Relaxed structures: Nb3Au2

Biaxial strain was applied to Nb3Au2 in the (001) plane. Positive strain is tensile. The atoms and the rest of the lattice relaxed, so that the only stress is the imposed one.

Nb3Au2 (I4/mmm), relaxed in LDA (VASP):
{"group": "I4/mmm", "cell": {"a": 3.368, "c": 15.061}, "sites": [["Au", "4e", 0, 0, 0.2004], ["Nb", "2a", 0, 0, 0], ["Nb", "4e", 0, 0, 0.3994]]}

Nb3Au2 (I4/mmm), relaxed in mBEEF (VASP):
{"group": "I4/mmm", "cell": {"a": 3.377, "c": 15.091}, "sites": [["Au", "4e", 0, 0, 0.2001], ["Nb", "2a", 0, 0, 0], ["Nb", "4e", 0, 0, 0.3992]]}

Nb3Au2 (I4/mmm), -2.4% biaxial strain in the (001) plane, relaxed in r2SCAN (our DFT code):
{"group": "I4/mmm", "cell": {"a": 3.32, "c": 15.696}, "sites": [["Au", "4e", 0, 0, 0.1983], ["Nb", "2a", 0, 0, 0], ["Nb", "4e", 0, 0, 0.4013]]}

Nb3Au2 (I4/mmm), -2.4% biaxial strain in the (001) plane, relaxed in PBEsol (our DFT code):
{"group": "I4/mmm", "cell": {"a": 3.294, "c": 15.559}, "sites": [["Au", "4e", 0, 0, 0.1986], ["Nb", "2a", 0, 0, 0], ["Nb", "4e", 0, 0, 0.4013]]}

Nb3Au2 (I4/mmm), -2.4% biaxial strain in the (001) plane, relaxed in LDA (VASP):
{"group": "I4/mmm", "cell": {"a": 3.287, "c": 15.47}, "sites": [["Au", "4e", 0, 0, 0.1994], ["Nb", "2a", 0, 0, 0], ["Nb", "4e", 0, 0, 0.4008]]}

Nb3Au2 (I4/mmm), -2.4% biaxial strain in the (001) plane, relaxed in mBEEF (VASP):
{"group": "I4/mmm", "cell": {"a": 3.296, "c": 15.48}, "sites": [["Au", "4e", 0, 0, 0.199], ["Nb", "2a", 0, 0, 0], ["Nb", "4e", 0, 0, 0.4007]]}

Nb3Au2 (I4/mmm), -2.4% biaxial strain in the (001) plane, relaxed in HSE06 (our DFT code):
{"group": "I4/mmm", "cell": {"a": 3.304, "c": 15.709}, "sites": [["Au", "4e", 0, 0, 0.1982], ["Nb", "2a", 0, 0, 0], ["Nb", "4e", 0, 0, 0.4016]]}

Nb3Au2 (I4/mmm), -1.2% biaxial strain in the (001) plane, relaxed in r2SCAN (our DFT code):
{"group": "I4/mmm", "cell": {"a": 3.361, "c": 15.475}, "sites": [["Au", "4e", 0, 0, 0.1989], ["Nb", "2a", 0, 0, 0], ["Nb", "4e", 0, 0, 0.4005]]}

Nb3Au2 (I4/mmm), -1.2% biaxial strain in the (001) plane, relaxed in PBEsol (our DFT code):
{"group": "I4/mmm", "cell": {"a": 3.334, "c": 15.339}, "sites": [["Au", "4e", 0, 0, 0.1992], ["Nb", "2a", 0, 0, 0], ["Nb", "4e", 0, 0, 0.4005]]}

Nb3Au2 (I4/mmm), -1.2% biaxial strain in the (001) plane, relaxed in LDA (VASP):
{"group": "I4/mmm", "cell": {"a": 3.327, "c": 15.251}, "sites": [["Au", "4e", 0, 0, 0.1999], ["Nb", "2a", 0, 0, 0], ["Nb", "4e", 0, 0, 0.4]]}

Nb3Au2 (I4/mmm), -1.2% biaxial strain in the (001) plane, relaxed in mBEEF (VASP):
{"group": "I4/mmm", "cell": {"a": 3.337, "c": 15.271}, "sites": [["Au", "4e", 0, 0, 0.1996], ["Nb", "2a", 0, 0, 0], ["Nb", "4e", 0, 0, 0.3999]]}

Nb3Au2 (I4/mmm), -1.2% biaxial strain in the (001) plane, relaxed in HSE06 (our DFT code):
{"group": "I4/mmm", "cell": {"a": 3.345, "c": 15.49}, "sites": [["Au", "4e", 0, 0, 0.1988], ["Nb", "2a", 0, 0, 0], ["Nb", "4e", 0, 0, 0.4009]]}

Nb3Au2 (I4/mmm), +1.2% biaxial strain in the (001) plane, relaxed in r2SCAN (our DFT code):
{"group": "I4/mmm", "cell": {"a": 3.443, "c": 15.118}, "sites": [["Au", "4e", 0, 0, 0.1998], ["Nb", "2a", 0, 0, 0], ["Nb", "4e", 0, 0, 0.3992]]}

Nb3Au2 (I4/mmm), +1.2% biaxial strain in the (001) plane, relaxed in PBEsol (our DFT code):
{"group": "I4/mmm", "cell": {"a": 3.415, "c": 14.983}, "sites": [["Au", "4e", 0, 0, 0.2001], ["Nb", "2a", 0, 0, 0], ["Nb", "4e", 0, 0, 0.3992]]}

Nb3Au2 (I4/mmm), +1.2% biaxial strain in the (001) plane, relaxed in LDA (VASP):
{"group": "I4/mmm", "cell": {"a": 3.408, "c": 14.895}, "sites": [["Au", "4e", 0, 0, 0.2007], ["Nb", "2a", 0, 0, 0], ["Nb", "4e", 0, 0, 0.3989]]}

Nb3Au2 (I4/mmm), +1.2% biaxial strain in the (001) plane, relaxed in mBEEF (VASP):
{"group": "I4/mmm", "cell": {"a": 3.418, "c": 14.932}, "sites": [["Au", "4e", 0, 0, 0.2005], ["Nb", "2a", 0, 0, 0], ["Nb", "4e", 0, 0, 0.3987]]}

Nb3Au2 (I4/mmm), +1.2% biaxial strain in the (001) plane, relaxed in HSE06 (our DFT code):
{"group": "I4/mmm", "cell": {"a": 3.426, "c": 15.132}, "sites": [["Au", "4e", 0, 0, 0.1998], ["Nb", "2a", 0, 0, 0], ["Nb", "4e", 0, 0, 0.3998]]}

Nb3Au2 (I4/mmm), +2.4% biaxial strain in the (001) plane, relaxed in r2SCAN (our DFT code):
{"group": "I4/mmm", "cell": {"a": 3.483, "c": 14.965}, "sites": [["Au", "4e", 0, 0, 0.2001], ["Nb", "2a", 0, 0, 0], ["Nb", "4e", 0, 0, 0.3988]]}

Nb3Au2 (I4/mmm), +2.4% biaxial strain in the (001) plane, relaxed in PBEsol (our DFT code):
{"group": "I4/mmm", "cell": {"a": 3.456, "c": 14.833}, "sites": [["Au", "4e", 0, 0, 0.2004], ["Nb", "2a", 0, 0, 0], ["Nb", "4e", 0, 0, 0.3988]]}

Nb3Au2 (I4/mmm), +2.4% biaxial strain in the (001) plane, relaxed in LDA (VASP):
{"group": "I4/mmm", "cell": {"a": 3.449, "c": 14.747}, "sites": [["Au", "4e", 0, 0, 0.2009], ["Nb", "2a", 0, 0, 0], ["Nb", "4e", 0, 0, 0.3985]]}

Nb3Au2 (I4/mmm), +2.4% biaxial strain in the (001) plane, relaxed in mBEEF (VASP):
{"group": "I4/mmm", "cell": {"a": 3.458, "c": 14.789}, "sites": [["Au", "4e", 0, 0, 0.2007], ["Nb", "2a", 0, 0, 0], ["Nb", "4e", 0, 0, 0.3984]]}

Nb3Au2 (I4/mmm), +2.4% biaxial strain in the (001) plane, relaxed in HSE06 (our DFT code):
{"group": "I4/mmm", "cell": {"a": 3.467, "c": 14.979}, "sites": [["Au", "4e", 0, 0, 0.2002], ["Nb", "2a", 0, 0, 0], ["Nb", "4e", 0, 0, 0.3997]]}

Nb3Au2 (I4/mmm), +2.4% biaxial strain in the (001) plane, other dimensions held, relaxed in r2SCAN (our DFT code):
{"group": "I4/mmm", "cell": {"a": 3.483, "c": 15.286}, "sites": [["Au", "4e", 0, 0, 0.1993], ["Nb", "2a", 0, 0, 0], ["Nb", "4e", 0, 0, 0.3994]]}

Nb3Au2 (I4/mmm), +2.4% biaxial strain in the (001) plane, other dimensions held, relaxed in PBEsol (our DFT code):
{"group": "I4/mmm", "cell": {"a": 3.456, "c": 15.148}, "sites": [["Au", "4e", 0, 0, 0.1997], ["Nb", "2a", 0, 0, 0], ["Nb", "4e", 0, 0, 0.3993]]}

Nb3Au2 (I4/mmm), +2.4% biaxial strain in the (001) plane, other dimensions held, relaxed in LDA (VASP):
{"group": "I4/mmm", "cell": {"a": 3.449, "c": 15.061}, "sites": [["Au", "4e", 0, 0, 0.2004], ["Nb", "2a", 0, 0, 0], ["Nb", "4e", 0, 0, 0.3989]]}

Nb3Au2 (I4/mmm), +2.4% biaxial strain in the (001) plane, other dimensions held, relaxed in mBEEF (VASP):
{"group": "I4/mmm", "cell": {"a": 3.458, "c": 15.091}, "sites": [["Au", "4e", 0, 0, 0.2], ["Nb", "2a", 0, 0, 0], ["Nb", "4e", 0, 0, 0.3988]]}

Nb3Au2 (I4/mmm), +2.4% biaxial strain in the (001) plane, other dimensions held, relaxed in HSE06 (our DFT code):
{"group": "I4/mmm", "cell": {"a": 3.467, "c": 15.298}, "sites": [["Au", "4e", 0, 0, 0.1994], ["Nb", "2a", 0, 0, 0], ["Nb", "4e", 0, 0, 0.4001]]}
